Relaxed structures: PbCdTe2

Biaxial strain was applied to PbCdTe2 in the (11-20) plane. Positive strain is tensile. Indices refer to the conventional cell of the ordered crystal (R-3m). On the cubic axes of the simpler crystal in which Cd and Pb aren't told apart, (11-20) is of the type {110}. The atoms and the rest of the lattice relaxed, so that the only stress is the imposed one.

PbCdTe2 (R-3m), -0.5% biaxial strain in the (11-20) plane, relaxed in PBEsol (GPAW):
{"group": "C2/m", "cell": {"a": 7.57, "b": 4.415, "c": 7.543, "beta": 109.55}, "sites": [["Cd", "2a", 0, 0, 0], ["Pb", "2d", 0, 0.5, 0.5], ["Te", "4i", 0.2431, 0.5, 0.2272]]}

PbCdTe2 (R-3m), +0.5% biaxial strain in the (11-20) plane, relaxed in PBEsol (GPAW):
{"group": "C2/m", "cell": {"a": 7.647, "b": 4.371, "c": 7.619, "beta": 109.55}, "sites": [["Cd", "2a", 0, 0, 0], ["Pb", "2d", 0, 0.5, 0.5], ["Te", "4i", 0.2416, 0.5, 0.2271]]}

PbCdTe2 (R-3m), +1% biaxial strain in the (11-20) plane, relaxed in PBEsol (GPAW):
{"group": "C2/m", "cell": {"a": 7.685, "b": 4.351, "c": 7.657, "beta": 109.55}, "sites": [["Cd", "2a", 0, 0, 0], ["Pb", "2d", 0, 0.5, 0.5], ["Te", "4i", 0.2408, 0.5, 0.2271]]}

PbCdTe2 (R-3m), +1% biaxial strain in the (11-20) plane, other dimensions held, relaxed in PBEsol (GPAW):
{"group": "C2/m", "cell": {"a": 7.685, "b": 4.393, "c": 7.657, "beta": 109.55}, "sites": [["Cd", "2a", 0, 0, 0], ["Pb", "2d", 0, 0.5, 0.5], ["Te", "4i", 0.2415, 0.5, 0.227]]}
